Relaxed structures: Li3P

Superlattices of Li3P and Li3N were built with (0001) interfaces. Each has n planes of P and then n of N, and n was varied. Each stands free: its atoms and lattice relaxed, so the two kinds of layer share one in-plane lattice. The two pure crystals are given unstrained, in the same structure.

Li3P (P63/mmc), relaxed in HSE06 (VASP):
{"group": "P6_3/mmc", "cell": {"a": 4.205, "c": 7.517}, "sites": [["Li", "2b", 0, 0, 0.25], ["Li", "4f", "1/3", "2/3", 0.5847], ["P", "2c", "1/3", "2/3", 0.25]]}

Li3P (P63/mmc), relaxed in r2SCAN (VASP):
{"group": "P6_3/mmc", "cell": {"a": 4.214, "c": 7.549}, "sites": [["Li", "2b", 0, 0, 0.25], ["Li", "4f", "1/3", "2/3", 0.5848], ["P", "2c", "1/3", "2/3", 0.25]]}

Li3P (P63/mmc), relaxed in PBEsol+D3(BJ) (GPAW):
{"group": "P6_3/mmc", "cell": {"a": 4.142, "c": 7.377}, "sites": [["Li", "2b", 0, 0, 0.25], ["Li", "4f", "1/3", "2/3", 0.5846], ["P", "2c", "1/3", "2/3", 0.25]]}

Li6PN (P-6m2), 1 + 1 superlattice, unstable to distortion according to a learned potential, relaxed in HSE06 (VASP):
{"group": "P-6m2", "cell": {"a": 3.923, "c": 6.887}, "sites": [["Li", "1e", "2/3", "1/3", 0], ["Li", "1f", "2/3", "1/3", 0.5], ["Li", "2g", 0, 0, 0.3037], ["Li", "2h", "1/3", "2/3", 0.1546], ["N", "1a", 0, 0, 0], ["P", "1d", "1/3", "2/3", 0.5]]}

Li6PN (P-6m2), 1 + 1 superlattice, unstable to distortion according to a learned potential, relaxed in PBEsol (Quantum ESPRESSO):
{"group": "P-6m2", "cell": {"a": 3.929, "c": 6.902}, "sites": [["Li", "1e", "2/3", "1/3", 0], ["Li", "1f", "2/3", "1/3", 0.5], ["Li", "2g", 0, 0, 0.3044], ["Li", "2h", "1/3", "2/3", 0.156], ["N", "1a", 0, 0, 0], ["P", "1d", "1/3", "2/3", 0.5]]}

Li6PN (P-6m2), 1 + 1 superlattice, unstable to distortion according to a learned potential, relaxed in r2SCAN (VASP):
{"group": "P-6m2", "cell": {"a": 3.939, "c": 6.892}, "sites": [["Li", "1e", "2/3", "1/3", 0], ["Li", "1f", "2/3", "1/3", 0.5], ["Li", "2g", 0, 0, 0.305], ["Li", "2h", "1/3", "2/3", 0.1558], ["N", "1a", 0, 0, 0], ["P", "1d", "1/3", "2/3", 0.5]]}

Li6PN (P-6m2), 1 + 1 superlattice, unstable to distortion according to a learned potential, relaxed in PBEsol+D3(BJ) (GPAW):
{"group": "P-6m2", "cell": {"a": 3.87, "c": 6.81}, "sites": [["Li", "1e", "2/3", "1/3", 0], ["Li", "1f", "2/3", "1/3", 0.5], ["Li", "2g", 0, 0, 0.3057], ["Li", "2h", "1/3", "2/3", 0.1546], ["N", "1a", 0, 0, 0], ["P", "1d", "1/3", "2/3", 0.5]]}

Li6PN (P-3m1), 2 + 2 superlattice, unstable to distortion according to a learned potential, relaxed in PBEsol (Quantum ESPRESSO):
{"group": "P-3m1", "cell": {"a": 3.95, "c": 13.757}, "sites": [["Li", "2c", 0, 0, 0.1187], ["Li", "2c", 0, 0, 0.3646], ["Li", "2d", "1/3", "2/3", 0.0237], ["Li", "2d", "1/3", "2/3", 0.1882], ["Li", "2d", "1/3", "2/3", 0.5488], ["Li", "2d", "1/3", "2/3", 0.7343], ["N", "2d", "1/3", "2/3", 0.8831], ["P", "2d", "1/3", "2/3", 0.3643]]}

Li6PN (P-3m1), 2 + 2 superlattice, unstable to distortion according to a learned potential, relaxed in r2SCAN (VASP):
{"group": "P-3m1", "cell": {"a": 3.962, "c": 13.758}, "sites": [["Li", "2c", 0, 0, 0.1189], ["Li", "2c", 0, 0, 0.3656], ["Li", "2d", "1/3", "2/3", 0.024], ["Li", "2d", "1/3", "2/3", 0.1883], ["Li", "2d", "1/3", "2/3", 0.5486], ["Li", "2d", "1/3", "2/3", 0.7343], ["N", "2d", "1/3", "2/3", 0.883], ["P", "2d", "1/3", "2/3", 0.3643]]}

Li6PN (P-3m1), 2 + 2 superlattice, unstable to distortion according to a learned potential, relaxed in PBEsol+D3(BJ) (GPAW):
{"group": "P-3m1", "cell": {"a": 3.887, "c": 13.575}, "sites": [["Li", "2c", 0, 0, 0.1185], ["Li", "2c", 0, 0, 0.3652], ["Li", "2d", "1/3", "2/3", 0.0264], ["Li", "2d", "1/3", "2/3", 0.1885], ["Li", "2d", "1/3", "2/3", 0.5477], ["Li", "2d", "1/3", "2/3", 0.7329], ["N", "2d", "1/3", "2/3", 0.8832], ["P", "2d", "1/3", "2/3", 0.3648]]}

Li3N (P63/mmc), relaxed in PBEsol+D3(BJ) (GPAW):
{"group": "P6_3/mmc", "cell": {"a": 3.483, "c": 6.203}, "sites": [["Li", "2b", 0, 0, 0.25], ["Li", "4f", "1/3", "2/3", 0.5776], ["N", "2c", "1/3", "2/3", 0.25]]}
